Relaxed structures: LaMnRuP2

In LaMnRuP2, a fraction x of the La atoms was replaced by Y. Every composition used one cell of 10 atoms with 2 of these sites, and the atoms and the lattice relaxed.

LaMnRuP2 (I-4m2), relaxed in LDA (GPAW):
{"group": "I-4m2", "cell": {"a": 3.97, "c": 10.091}, "sites": [["La", "2a", 0, 0, 0], ["Mn", "2d", 0, 0.5, 0.75], ["P", "4e", 0, 0, 0.3568], ["Ru", "2c", 0, 0.5, 0.25]]}

LaMnRuP2 (started in I-4m2), relaxed in MS0 (VASP):
{"group": "F222", "cell": {"a": 5.697, "b": 5.698, "c": 10.161}, "sites": [["La", "4a", 0, 0, 0], ["Mn", "4d", 0.25, 0.25, 0.75], ["P", "8g", 0, 0, 0.355], ["Ru", "4c", 0.25, 0.25, 0.25]]}

LaMnRuP2 (I-4m2), relaxed in HSE06 (our DFT code):
{"group": "I-4m2", "cell": {"a": 4.022, "c": 10.115}, "sites": [["La", "2a", 0, 0, 0], ["Mn", "2d", 0, 0.5, 0.75], ["P", "4e", 0, 0, 0.3521], ["Ru", "2c", 0, 0.5, 0.25]]}

LaMnRuP2 (started in I-4m2), relaxed in HISS (our DFT code):
{"group": "F222", "cell": {"a": 5.693, "b": 5.694, "c": 10.089}, "sites": [["La", "4a", 0, 0, 0], ["Mn", "4d", 0.25, 0.25, 0.75], ["P", "8g", 0, 0, 0.3496], ["Ru", "4c", 0.25, 0.25, 0.25]]}

LaYMn2Ru2P4 (C222), relaxed in PBEsol (our DFT code):
{"group": "C222", "cell": {"a": 5.628, "b": 9.661, "c": 5.633}, "sites": [["La", "2c", 0, 0.5, 0.5], ["Mn", "4k", 0.25, 0.25, 0.2469], ["P", "4g", 0, 0.3668, 0], ["P", "4h", 0, 0.1376, 0.5], ["Ru", "4k", 0.25, 0.25, 0.754], ["Y", "2a", 0, 0, 0]]}

LaYMn2Ru2P4 (C222), relaxed in LDA (GPAW):
{"group": "C222", "cell": {"a": 5.595, "b": 9.601, "c": 5.6}, "sites": [["La", "2c", 0, 0.5, 0.5], ["Mn", "4k", 0.25, 0.25, 0.2468], ["P", "4g", 0, 0.367, 0], ["P", "4h", 0, 0.1375, 0.5], ["Ru", "4k", 0.25, 0.25, 0.7542], ["Y", "2a", 0, 0, 0]]}

LaYMn2Ru2P4 (C222), relaxed in MS0 (VASP):
{"group": "C222", "cell": {"a": 5.672, "b": 9.744, "c": 5.666}, "sites": [["La", "2c", 0, 0.5, 0.5], ["Mn", "4k", 0.25, 0.25, 0.2456], ["P", "4g", 0, 0.3643, 0], ["P", "4h", 0, 0.1395, 0.5], ["Ru", "4k", 0.25, 0.25, 0.753], ["Y", "2a", 0, 0, 0]]}

LaYMn2Ru2P4 (C222), relaxed in HSE06 (our DFT code):
{"group": "C222", "cell": {"a": 5.661, "b": 9.661, "c": 5.666}, "sites": [["La", "2c", 0, 0.5, 0.5], ["Mn", "4k", 0.25, 0.25, 0.2475], ["P", "4g", 0, 0.3611, 0], ["P", "4h", 0, 0.1421, 0.5], ["Ru", "4k", 0.25, 0.25, 0.7532], ["Y", "2a", 0, 0, 0]]}

LaYMn2Ru2P4 (C222), relaxed in HISS (our DFT code):
{"group": "C222", "cell": {"a": 5.657, "b": 9.636, "c": 5.661}, "sites": [["La", "2c", 0, 0.5, 0.5], ["Mn", "4k", 0.25, 0.25, 0.2484], ["P", "4g", 0, 0.3585, 0], ["P", "4h", 0, 0.1437, 0.5], ["Ru", "4k", 0.25, 0.25, 0.753], ["Y", "2a", 0, 0, 0]]}

YMnRuP2 (I-4m2), relaxed in r2SCAN (our DFT code):
{"group": "I-4m2", "cell": {"a": 3.979, "c": 9.459}, "sites": [["Mn", "2d", 0, 0.5, 0.75], ["P", "4e", 0, 0, 0.3671], ["Ru", "2c", 0, 0.5, 0.25], ["Y", "2a", 0, 0, 0]]}

YMnRuP2 (I-4m2), relaxed in PBEsol (our DFT code):
{"group": "I-4m2", "cell": {"a": 3.949, "c": 9.387}, "sites": [["Mn", "2c", 0, 0.5, 0.25], ["P", "4e", 0, 0, 0.3697], ["Ru", "2d", 0, 0.5, 0.75], ["Y", "2a", 0, 0, 0]]}

YMnRuP2 (started in I-4m2), relaxed in MS0 (VASP):
{"group": "F222", "cell": {"a": 5.626, "b": 5.633, "c": 9.353}, "sites": [["Mn", "4c", 0.25, 0.25, 0.25], ["P", "8g", 0, 0, 0.37], ["Ru", "4d", 0.25, 0.25, 0.75], ["Y", "4a", 0, 0, 0]]}

YMnRuP2 (I-4m2), relaxed in HSE06 (our DFT code):
{"group": "I-4m2", "cell": {"a": 3.974, "c": 9.323}, "sites": [["Mn", "2d", 0, 0.5, 0.75], ["P", "4e", 0, 0, 0.3659], ["Ru", "2c", 0, 0.5, 0.25], ["Y", "2a", 0, 0, 0]]}

YMnRuP2 (I-4m2), relaxed in HISS (our DFT code):
{"group": "I-4m2", "cell": {"a": 3.967, "c": 9.261}, "sites": [["Mn", "2c", 0, 0.5, 0.25], ["P", "4e", 0, 0, 0.3648], ["Ru", "2d", 0, 0.5, 0.75], ["Y", "2a", 0, 0, 0]]}
